Relaxed structures: TaMoS2Se2

Sheets with different numbers of (100) layers were taken from layered TaMoS2Se2, stacked as in the bulk. Indices refer to the conventional cell of the ordered crystal (Cm). Each sheet stands free in vacuum, and its atoms and in-plane lattice relaxed.

A sheet of TaMoS2Se2 (Cm), 1 layer, relaxed in PBE+D3(BJ) (VASP):
6
Lattice="5.7166 0 0 0 3.3079 0 0 0 16.4469" pbc="T T F"
Se 3.905 0 6.49
S 1.087 1.654 6.703
Ta 0.131 0 8.216
Mo 2.977 1.654 8.202
S 3.907 0 9.706
Se 1.1 1.654 9.951

A sheet of TaMoS2Se2 (Cm), 2 layers, relaxed in PBE+D3(BJ) (VASP):
12
Lattice="5.708 0 0 0 3.3027 0 0 0 22.5202" pbc="T T F"
Se 3.906 0 6.48
S 1.099 1.651 6.682
Ta 0.142 0 8.198
Mo 2.981 1.651 8.198
S 3.917 0 9.69
Se 1.102 1.651 9.93
Se 3.186 1.651 12.579
S 0.356 0 12.793
Mo 2.25 0 14.276
Ta 5.115 1.651 14.309
S 3.176 1.651 15.795
Se 0.381 0 16.044
